Relaxed structures: AsP

In a sheet of AsP, one As atom in 16 was replaced by Zn, Sb or Pb. All runs used one cell of 32 atoms, in which the atoms and the in-plane lattice relaxed.

A sheet of AsP, relaxed in HISS:
32
Lattice="11.7642 6.8118 0 -11.7642 6.8118 0 0 0 14.3613" pbc="T T F"
As -3.953 3.406 6.48
As 1.929 3.406 6.48
As -9.835 6.812 6.48
As -3.953 6.812 6.48
As 1.929 6.812 6.48
As 7.811 6.812 6.48
As -3.953 10.218 6.48
As 1.929 10.218 6.48
P -0.946 1.703 6.606
P -6.828 5.109 6.606
P -0.946 5.109 6.606
P 4.936 5.109 6.606
P -6.828 8.515 6.606
P -0.946 8.515 6.606
P 4.936 8.515 6.606
P -0.946 11.921 6.606
P 0.946 1.703 7.755
P -4.936 5.109 7.755
P 0.946 5.109 7.755
P 6.828 5.109 7.755
P -4.936 8.515 7.755
P 0.946 8.515 7.755
P 6.828 8.515 7.755
P 0.946 11.921 7.755
As -1.929 3.406 7.882
As 3.953 3.406 7.882
As -7.811 6.812 7.882
As -1.929 6.812 7.882
As 3.953 6.812 7.882
As 9.835 6.812 7.882
As -1.929 10.218 7.882
As 3.953 10.218 7.882

Zn substituting for As in a sheet of AsP, 1 in 16, relaxed in r2SCAN:
32
Lattice="11.9142 6.8734 0 -11.9142 6.8734 0 0 0 14.3613" pbc="T T F"
As -4.029 3.432 6.272
As -4.04 6.873 6.346
As 1.963 6.873 6.313
As -4.029 10.315 6.272
P -0.941 5.138 6.423
As 7.922 6.873 6.372
P -0.941 8.608 6.423
As 1.974 3.372 6.506
P 4.974 5.12 6.531
P 4.974 8.627 6.531
As 1.974 10.375 6.506
P -0.922 1.692 6.6
P -0.922 12.055 6.6
P -6.966 5.218 6.752
P -6.966 8.528 6.752
P 6.922 5.133 7.636
P 0.94 5.203 7.639
P 0.94 8.544 7.639
P 6.922 8.614 7.636
As -2.022 3.472 7.73
P -4.933 5.108 7.668
As -1.949 6.873 7.706
P -4.933 8.639 7.668
As -2.022 10.274 7.73
Zn -9.878 6.873 7.825
As 3.979 6.873 7.787
P 0.812 1.935 7.92
As 4.007 3.471 7.947
As 9.921 6.873 7.873
As 4.007 10.276 7.947
P 0.812 11.812 7.92
As -7.55 6.873 8.311

Zn substituting for As in a sheet of AsP, 1 in 16, relaxed in PBEsol:
32
Lattice="11.7808 6.7861 0 -11.7808 6.7861 0 0 0 14.3613" pbc="T T F"
As -3.988 3.39 6.236
As -3.988 10.182 6.236
As -3.998 6.786 6.334
As 1.943 6.786 6.309
As 7.836 6.786 6.335
P -0.918 5.065 6.405
P -0.918 8.507 6.405
As 1.96 3.311 6.506
P 4.912 5.051 6.513
P 4.912 8.522 6.513
As 1.96 10.261 6.506
P -0.897 1.662 6.575
P -0.897 11.91 6.575
P -6.9 5.159 6.744
P -6.9 8.414 6.744
P 6.849 5.063 7.626
P 6.849 8.509 7.626
As -2.004 3.42 7.724
P -4.876 5.038 7.675
P 0.932 5.127 7.659
As -1.919 6.786 7.707
P 0.932 8.446 7.659
P -4.876 8.534 7.675
As -2.004 10.153 7.724
As 3.935 6.786 7.798
Zn -9.779 6.786 7.874
As 9.798 6.786 7.866
P 0.774 1.941 7.976
As 3.968 3.434 7.966
As 3.968 10.138 7.966
P 0.774 11.631 7.976
As -7.439 6.786 8.347

Zn substituting for As in a sheet of AsP, 1 in 16, relaxed in HSE06:
32
Lattice="11.878 6.8349 0 -11.878 6.8349 0 0 0 14.3613" pbc="T T F"
As -4.024 3.415 6.259
As 1.956 6.835 6.32
As -4.024 10.255 6.259
P -0.934 5.108 6.412
As -4.033 6.835 6.356
As 7.889 6.835 6.356
P -0.934 8.562 6.412
As 1.975 3.346 6.502
P 4.953 5.088 6.53
P 4.953 8.582 6.53
As 1.975 10.324 6.502
P -0.92 1.678 6.57
P -0.92 11.991 6.57
P -6.944 5.202 6.786
P -6.944 8.468 6.786
P 6.899 5.102 7.623
P 0.931 5.165 7.638
P 0.931 8.505 7.638
P 6.899 8.568 7.623
As -2.018 3.448 7.709
P -4.911 5.071 7.675
As -1.937 6.835 7.697
P -4.911 8.598 7.675
As -2.018 10.222 7.709
As 3.968 6.835 7.786
As 9.886 6.835 7.847
P 0.783 1.94 7.915
Zn -9.815 6.835 7.889
P 0.783 11.73 7.915
As 3.991 3.456 7.954
As 3.991 10.214 7.954
As -7.476 6.835 8.385

Sb substituting for As in a sheet of AsP, 1 in 16, relaxed in r2SCAN:
32
Lattice="11.9105 6.8993 0 -11.9105 6.8993 0 0 0 14.3613" pbc="T T F"
Sb -9.938 6.899 6.254
As -3.998 3.453 6.474
As 1.943 3.494 6.471
As -3.998 6.899 6.493
As 1.943 6.899 6.487
As 7.907 6.899 6.473
As -3.998 10.346 6.474
As 1.943 10.304 6.471
P -0.982 1.754 6.595
P -6.882 5.168 6.599
P -0.959 5.179 6.626
P 5 5.176 6.601
P -6.882 8.631 6.599
P -0.959 8.619 6.626
P 5 8.622 6.601
P -0.982 12.045 6.595
P 0.928 1.783 7.747
P 0.928 12.016 7.747
P -4.989 5.16 7.777
P 0.958 5.189 7.79
P 6.913 5.173 7.767
P -4.989 8.639 7.777
P 0.958 8.61 7.79
P 6.913 8.626 7.767
As 4.001 3.447 7.886
As -1.972 3.451 7.909
As -7.846 6.899 7.889
As -1.957 6.899 7.921
As 4.003 6.899 7.898
As 9.964 6.899 7.883
As -1.972 10.348 7.909
As 4.001 10.351 7.886

Sb substituting for As in a sheet of AsP, 1 in 16, relaxed in PBEsol:
32
Lattice="11.7913 6.8314 0 -11.7913 6.8314 0 0 0 14.3613" pbc="T T F"
Sb -9.835 6.831 6.261
As -3.958 3.419 6.458
As 1.922 3.458 6.462
As -3.96 6.831 6.483
As 1.921 6.831 6.473
As 7.828 6.831 6.46
As -3.958 10.244 6.458
As 1.922 10.205 6.462
P -0.969 1.736 6.585
P -6.817 5.121 6.59
P -0.949 5.127 6.615
P 4.951 5.124 6.585
P -6.817 8.542 6.59
P -0.949 8.535 6.615
P 4.951 8.538 6.585
P -0.969 11.927 6.585
P 0.918 1.767 7.767
P -4.94 5.107 7.786
P 0.95 5.138 7.8
P 6.844 5.121 7.774
P 0.95 8.525 7.8
P 6.844 8.542 7.774
P -4.94 8.556 7.786
P 0.918 11.896 7.767
As -1.954 3.416 7.917
As 3.961 3.414 7.894
As -7.764 6.831 7.914
As -1.937 6.831 7.93
As 3.963 6.831 7.902
As 9.866 6.831 7.891
As -1.954 10.247 7.917
As 3.961 10.249 7.894

Sb substituting for As in a sheet of AsP, 1 in 16, relaxed in HISS:
32
Lattice="11.8173 6.8445 0 -11.8173 6.8445 0 0 0 14.3613" pbc="T T F"
Sb -9.862 6.844 6.278
As -3.968 3.425 6.485
As 1.927 3.466 6.484
As -3.968 6.844 6.505
As 1.927 6.844 6.499
As 7.844 6.844 6.485
As 1.927 10.223 6.484
As -3.968 10.264 6.485
P -0.974 1.74 6.605
P -6.829 5.128 6.61
P -0.951 5.137 6.636
P 4.961 5.135 6.609
P -6.829 8.561 6.61
P -0.951 8.551 6.636
P 4.961 8.554 6.609
P -0.974 11.949 6.605
P 0.919 1.772 7.741
P 0.919 11.917 7.741
P -4.949 5.119 7.766
P 0.951 5.148 7.779
P 6.859 5.131 7.755
P 0.951 8.541 7.779
P -4.949 8.57 7.766
P 6.859 8.557 7.755
As -1.956 3.424 7.894
As 3.97 3.42 7.873
As -7.78 6.844 7.882
As -1.94 6.844 7.906
As 3.973 6.844 7.883
As 9.887 6.844 7.869
As -1.956 10.265 7.894
As 3.97 10.269 7.873

Sb substituting for As in a sheet of AsP, 1 in 16, relaxed in HSE06:
32
Lattice="11.865 6.8726 0 -11.865 6.8726 0 0 0 14.3613" pbc="T T F"
Sb -9.901 6.873 6.271
As -3.984 3.439 6.473
As 1.935 3.479 6.474
As -3.985 6.873 6.494
As 1.934 6.873 6.487
As 7.877 6.873 6.474
As -3.984 10.306 6.473
As 1.935 10.266 6.474
P -0.977 1.746 6.596
P -6.857 5.149 6.601
P -0.954 5.159 6.625
P 4.981 5.156 6.599
P -6.857 8.596 6.601
P -0.954 8.587 6.625
P 4.981 8.59 6.599
P -0.977 11.999 6.596
P 0.922 1.779 7.753
P -4.97 5.14 7.775
P 0.954 5.169 7.789
P 6.887 5.152 7.764
P -4.97 8.606 7.775
P 0.954 8.576 7.789
P 6.887 8.593 7.764
P 0.922 11.966 7.753
As -1.964 3.438 7.904
As 3.986 3.434 7.884
As -7.811 6.873 7.895
As -1.948 6.873 7.916
As 3.989 6.873 7.892
As 9.927 6.873 7.88
As -1.964 10.307 7.904
As 3.986 10.311 7.884

Pb substituting for As in a sheet of AsP, 1 in 16, relaxed in r2SCAN:
32
Lattice="11.8726 6.8914 0 -11.8726 6.8914 0 0 0 14.3613" pbc="T T F"
Pb -9.896 6.891 5.981
As -3.99 3.449 6.411
As -3.999 6.891 6.448
As 7.908 6.891 6.447
As -3.99 10.334 6.411
As 1.929 3.445 6.542
As 1.935 6.891 6.453
As 1.929 10.337 6.542
P -0.95 5.172 6.589
P 4.976 5.155 6.586
P -0.95 8.611 6.589
P 4.976 8.628 6.586
P -0.908 1.73 6.661
P -6.922 5.2 6.684
P -6.922 8.583 6.684
P -0.908 12.053 6.661
P -4.95 5.15 7.747
P 6.903 5.161 7.727
P -4.95 8.633 7.747
P 6.903 8.622 7.727
P 0.942 5.211 7.783
P 0.942 8.572 7.783
P 0.942 1.777 7.852
As -1.988 3.471 7.875
As 3.992 3.462 7.936
As -1.962 6.891 7.877
As 3.988 6.891 7.872
As 9.928 6.891 7.912
As -1.988 10.312 7.875
As 3.992 10.321 7.936
P 0.942 12.006 7.852
As -7.852 6.891 8.007

Pb substituting for As in a sheet of AsP, 1 in 16, relaxed in PBEsol:
32
Lattice="11.7386 6.7994 0 -11.7386 6.7994 0 0 0 14.3613" pbc="T T F"
Pb -9.771 6.799 5.999
As -3.942 3.408 6.404
As -3.957 6.799 6.45
As 1.911 6.799 6.44
As 7.816 6.799 6.419
As -3.942 10.191 6.404
As 1.904 3.379 6.527
As 1.904 10.219 6.527
P -0.888 1.703 6.64
P -0.938 5.098 6.583
P 4.918 5.085 6.557
P -0.938 8.5 6.583
P 4.918 8.514 6.557
P -0.888 11.895 6.64
P -6.847 5.141 6.657
P -6.847 8.458 6.657
P 6.821 5.094 7.728
P 6.821 8.505 7.728
P -4.904 5.08 7.771
P 0.933 5.135 7.799
P -4.904 8.518 7.771
P 0.933 8.464 7.799
P 0.931 1.738 7.888
As -1.963 3.415 7.894
As 3.951 3.414 7.931
As -1.939 6.799 7.899
As 3.945 6.799 7.871
As 9.807 6.799 7.909
As -1.963 10.183 7.894
As 3.951 10.185 7.931
P 0.931 11.861 7.888
As -7.764 6.799 8.036

Pb substituting for As in a sheet of AsP, 1 in 16, relaxed in HSE06:
32
Lattice="11.8046 6.8644 0 -11.8046 6.8644 0 0 0 14.3613" pbc="T T F"
Pb -9.848 6.864 5.981
As -3.97 3.437 6.414
As -3.982 6.864 6.447
As 7.866 6.864 6.445
As -3.97 10.292 6.414
As 1.916 3.439 6.541
As 1.922 6.864 6.458
As 1.916 10.29 6.541
P 4.949 5.135 6.584
P -0.944 5.151 6.59
P -0.944 8.578 6.59
P 4.949 8.594 6.584
P -0.898 1.721 6.654
P -6.894 5.184 6.683
P -6.894 8.545 6.683
P -0.898 12.008 6.654
P -4.925 5.133 7.749
P 6.866 5.142 7.725
P -4.925 8.595 7.749
P 6.866 8.586 7.725
P 0.936 5.191 7.787
P 0.936 8.538 7.787
P 0.943 1.775 7.856
As -1.972 3.455 7.874
As 3.97 3.452 7.932
As -1.952 6.864 7.875
As 3.968 6.864 7.869
As 9.877 6.864 7.905
As -1.972 10.274 7.874
As 3.97 10.277 7.932
P 0.943 11.954 7.856
As -7.807 6.864 8.024
